Relaxed structures: MgCd2SeTe2

In MgCd2SeTe2, one Se atom in 4 was replaced by Cl, Br or Bi. All runs used one cell of 24 atoms, in which the atoms and the lattice relaxed.

Cl substituting for Se in MgCd2SeTe2 (P3m1), 1 in 4, relaxed in r2SCAN (VASP):
{"group": "P3m1", "cell": {"a": 9.133, "c": 10.957}, "sites": [["Cd", "1b", "1/3", "2/3", 0.3466], ["Cd", "1c", "2/3", "1/3", 0.9998], ["Cd", "3d", 0.1667, 0.3333, 0.9958], ["Cd", "3d", 0.3567, 0.1783, 0.3493], ["Cl", "1a", 0, 0, 0.4303], ["Mg", "1a", 0, 0, 0.6518], ["Mg", "3d", 0.5005, 0.001, 0.6548], ["Se", "3d", 0.0044, 0.5022, 0.4209], ["Te", "1b", "1/3", "2/3", 0.0869], ["Te", "1c", "2/3", "1/3", 0.7399], ["Te", "3d", 0.1659, 0.3318, 0.7364], ["Te", "3d", 0.3311, 0.1655, 0.091]]}

Cl substituting for Se in MgCd2SeTe2 (P3m1), 1 in 4, relaxed in PBE (Quantum ESPRESSO):
{"group": "P3m1", "cell": {"a": 9.23, "c": 11.091}, "sites": [["Cd", "1b", "1/3", "2/3", 0.3469], ["Cd", "1c", "2/3", "1/3", 0.9992], ["Cd", "3d", 0.167, 0.334, 0.9957], ["Cd", "3d", 0.3621, 0.1811, 0.3472], ["Cl", "1a", 0, 0, 0.4322], ["Mg", "1a", 0, 0, 0.652], ["Mg", "3d", 0.5005, 0.0009, 0.6558], ["Se", "3d", 0.0044, 0.5022, 0.4218], ["Te", "1b", "1/3", "2/3", 0.0874], ["Te", "1c", "2/3", "1/3", 0.7402], ["Te", "3d", 0.1659, 0.3318, 0.7369], ["Te", "3d", 0.3311, 0.1656, 0.09]]}

Br substituting for Se in MgCd2SeTe2 (P3m1), 1 in 4, relaxed in r2SCAN (VASP):
{"group": "P3m1", "cell": {"a": 9.16, "c": 10.994}, "sites": [["Br", "1a", 0, 0, 0.4239], ["Cd", "1b", "1/3", "2/3", 0.3485], ["Cd", "1c", "2/3", "1/3", 0.9974], ["Cd", "3d", 0.1674, 0.3347, 0.9971], ["Cd", "3d", 0.3648, 0.1824, 0.3463], ["Mg", "1a", 0, 0, 0.6613], ["Mg", "3d", 0.5006, 0.0012, 0.6548], ["Se", "3d", 0.0046, 0.5023, 0.4215], ["Te", "1b", "1/3", "2/3", 0.089], ["Te", "1c", "2/3", "1/3", 0.7388], ["Te", "3d", 0.1669, 0.3337, 0.738], ["Te", "3d", 0.3321, 0.1661, 0.0893]]}

Br substituting for Se in MgCd2SeTe2 (P3m1), 1 in 4, relaxed in PBE (Quantum ESPRESSO):
{"group": "P3m1", "cell": {"a": 9.249, "c": 11.127}, "sites": [["Br", "1a", 0, 0, 0.4256], ["Cd", "1b", "1/3", "2/3", 0.3483], ["Cd", "1c", "2/3", "1/3", 0.9973], ["Cd", "3d", 0.1676, 0.3352, 0.9969], ["Cd", "3d", 0.3671, 0.1836, 0.3449], ["Mg", "1a", 0, 0, 0.6622], ["Mg", "3d", 0.5007, 0.0014, 0.6553], ["Se", "3d", 0.0042, 0.5021, 0.4219], ["Te", "1b", "1/3", "2/3", 0.0892], ["Te", "1c", "2/3", "1/3", 0.7393], ["Te", "3d", 0.167, 0.334, 0.7383], ["Te", "3d", 0.3321, 0.1661, 0.0887]]}

Bi substituting for Se in MgCd2SeTe2 (P3m1), 1 in 4, spin-polarized, relaxed in r2SCAN (VASP):
{"group": "P3m1", "cell": {"a": 9.163, "c": 10.975}, "sites": [["Bi", "1a", 0, 0, 0.4114], ["Cd", "1b", "1/3", "2/3", 0.3479], ["Cd", "1c", "2/3", "1/3", 0.9898], ["Cd", "3d", 0.1666, 0.3332, 0.0012], ["Cd", "3d", 0.348, 0.174, 0.35], ["Mg", "1a", 0, 0, 0.6861], ["Mg", "3d", 0.5005, 0.001, 0.6502], ["Se", "3d", 0.0024, 0.5012, 0.4177], ["Te", "1b", "1/3", "2/3", 0.0901], ["Te", "1c", "2/3", "1/3", 0.7322], ["Te", "3d", 0.1696, 0.3392, 0.7409], ["Te", "3d", 0.3371, 0.1686, 0.0875]]}

Bi substituting for Se in MgCd2SeTe2 (P3m1), 1 in 4, spin-polarized, relaxed in PBE (Quantum ESPRESSO):
{"group": "P3m1", "cell": {"a": 9.199, "c": 11.195}, "sites": [["Bi", "1a", 0, 0, 0.4257], ["Cd", "1b", "1/3", "2/3", 0.3492], ["Cd", "1c", "2/3", "1/3", 0.9869], ["Cd", "3d", 0.1675, 0.335, 0.9999], ["Cd", "3d", 0.3431, 0.1715, 0.3454], ["Mg", "1a", 0, 0, 0.6855], ["Mg", "3d", 0.5003, 0.0006, 0.6496], ["Se", "3d", 0.0011, 0.5005, 0.4179], ["Te", "1b", "1/3", "2/3", 0.0935], ["Te", "1c", "2/3", "1/3", 0.7322], ["Te", "3d", 0.1702, 0.3404, 0.7432], ["Te", "3d", 0.337, 0.1685, 0.0864]]}
